Relaxed structures: Ru2Fe2PdNi3

The amount of Ag in Ru2Fe2PdNi3 was varied, by putting it in place of one Ni atom (site 2 of 3) in cells of 32 and 16 atoms. In each cell the atoms and the lattice relaxed.

Ag substituting for Ni (site 2 of 3) in Ru2Fe2PdNi3 (P4mm), 8.33% Ag, spin-polarized, relaxed in PBE (VASP):
{"group": "I4mm", "cell": {"a": 5.213, "c": 30.042}, "sites": [["Ag", "2a", 0, 0, 0.4315], ["Fe", "8c", 0.2434, 0.2434, 0.8705], ["Fe", "8c", 0.2482, 0.2482, 0.6317], ["Ni", "2a", 0, 0, 0.1891], ["Ni", "2a", 0, 0, 0.3136], ["Ni", "2a", 0, 0, 0.69], ["Ni", "2a", 0, 0, 0.8117], ["Ni", "2a", 0, 0, 0.9311], ["Ni", "4b", 0, 0.5, 0.1896], ["Ni", "4b", 0, 0.5, 0.3126], ["Ni", "4b", 0, 0.5, 0.4323], ["Pd", "2a", 0, 0, 0.068], ["Pd", "2a", 0, 0, 0.5641], ["Pd", "4b", 0, 0.5, 0.0663], ["Ru", "8c", 0.24, 0.24, 0.9965], ["Ru", "8c", 0.2483, 0.2483, 0.2511]]}

Ag substituting for Ni (site 2 of 3) in Ru2Fe2PdNi3 (P4mm), 16.7% Ag, spin-polarized, relaxed in PBE (VASP):
16
Lattice="-2.6081 2.6081 0 -2.6081 -2.6081 0 2.6081 0 15.2139" pbc="T T T"
Ru -2.608 0 0.005
Ru 0 0 0.005
Ni -1.304 -1.304 1.853
Ni -1.304 1.304 1.853
Fe -2.608 0 3.579
Fe 0 0 3.579
Ag -1.304 -1.304 5.507
Ni -1.304 1.304 5.571
Ru -2.608 0 7.59
Ru 0 0 7.59
Pd -1.304 -1.304 9.666
Pd -1.304 1.304 9.681
Fe -2.608 0 11.637
Fe 0 0 11.637
Ni -1.304 -1.304 13.372
Ni -1.304 1.304 13.372
